Crystal record: TiCoNi (Imma)

TiCoNi was derived from NbCo2 (Fd-3m) by replacing Nb by W, then replacing 50% of the Co by Ir in an ordered pattern, then replacing W by Ti, then replacing Ir by Ni.

Structure relaxed by PBEsol in a DFT program. Relaxed separately: the machine-learned potential PET-OMat-S.

Computing times, on virtual CPUs of a shared Intel Xeon (Granite Rapids) server
Method | k-points | One run
PBEsol | 9×9×9 | 62 s on 1 CPU
PET-OMat-S | n/a | under 1 s on 1 CPU
One run is the wall time to compute the 6-atom cell from scratch, at fixed geometry with those k-points, plus any analysis of its bands, orbitals and charges, which differs between methods.

A machine-learned potential finds that this structure, once disturbed, distorts and gains at least 5 meV per atom. The properties listed below are for a state with no moment on Co or Ni. The density of states is a broadened average over interpolated bands, and can be 20% or more from the value at the Fermi level itself.

The crystal is orthorhombic (Imma). Its primitive cell in POSCAR format:
TiCoNi
1.0
0 3.267 3.267
3.3006 -0.0215 3.2885
3.3006 3.2885 -0.0215
Ni Co Ti
2 2 2
Direct
0.625 0.625 0.625
0.125 0.625 0.625
0.625 0.125 0.625
0.625 0.625 0.125
0.9988 0.0012 0.0012
0.2512 0.2488 0.2488

Formation energy (eV/atom): PBEsol gives −0.356, PET-OMat-S gives −0.340
Volume per atom (Å³): PBEsol gives 11.90, PET-OMat-S gives 12.36
Bulk modulus (GPa): PET-OMat-S gives 183
Density of states at E_F (states/eV per atom): PBEsol gives 1.35

It has no band gap in PBEsol, and the states at the Fermi level are mainly Co d, Ti d and Ni d.

At 0 K, PET-OMat-S finds it unstable, with imaginary vibration at the zone centre (down to 53i cm⁻¹).